In2PbFeCl6 (R-3)

This crystal was derived from In2PbMnCl6 (R-3) by replacing Mn by Fe.

r2SCAN: meta-GGA DFT (VASP), gave the structure
PBEsol: plane-wave DFT (VASP), relaxed for itself
MACE-MPA-0: machine-learned potential, relaxed for itself

Computing times, on virtual CPUs of a shared Intel Xeon server
Method | k-points | One run
r2SCAN (VASP) | 5×5×5 | not given
r2SCAN (GPAW) | 5×5×5 | 11 min on 8 CPUs
PBEsol (VASP) | 5×5×5 | not given
HSE06 (VASP) | 3×3×3 | not given
MACE-MPA-0 | n/a | under 1 s on 1 CPU
PBEsol+DMFT (w2dynamics) | 6×6×6 | not given
One run is the wall time to compute the 10-atom cell from scratch, at fixed geometry with those k-points, plus any analysis of its bands, orbitals and charges, which differs between methods. DMFT's k-points and times are for primitive cells, which can have fewer atoms, and one run covers its bands and all the iterations of its loop.

r2SCAN often misses the gap of magnetic compounds like this one. The density of states is a broadened average over interpolated bands, and can be 20% or more from the value at the Fermi level itself. The spins were started parallel, and another order may lie lower.

The crystal is trigonal (R-3). Its primitive cell in POSCAR format:
In2PbFeCl6
1.0
3.7891 2.1877 5.6725
-3.7891 2.1877 5.6725
0 -4.3753 5.6725
Cl Fe In Pb
6 1 2 1
Direct
0.292 0.6552 0.8063
0.708 0.3448 0.1937
0.8063 0.292 0.6552
0.1937 0.708 0.3448
0.6552 0.8063 0.292
0.3448 0.1937 0.708
0.5 0.5 0.5
0.2709 0.2709 0.2709
0.7291 0.7291 0.7291
0 0 0

At 0 K, MACE-MPA-0 finds no imaginary vibration in a supercell of 80 atoms.

Property | r2SCAN | PBEsol | MACE-MPA-0
Formation energy (eV/atom) | −1.070 | −0.843 | −0.978
Spin moment per atom (μB) | 0.40 | 0.40 | n/a
Volume per atom (Å³) | 28.21 | 26.96 | 29.41
Bulk modulus (GPa) | n/a | n/a | 26
Density of states at E_F (states/eV per atom) | 0.53 | 0.76 | n/a

It has no band gap in r2SCAN, and the states at the Fermi level are mainly Fe d. Local-orbital PBEsol in the program SIESTA has no result, as it failed a test of convergence. Dynamical mean-field theory (PBEsol+DMFT in w2dynamics; U = 7.2 eV and J = 0.82 eV on Fe d; a static U of 4 eV on Cl p) describes the paramagnet at 600 K. Such results depend on U and J, and a gap is typically 0.6 eV off. The paramagnet is an insulator, whose states are 91% Fe d just below the gap and 3% just above. It has a gap of about 2.2 eV and unscreened d moments of up to 3.9 μB.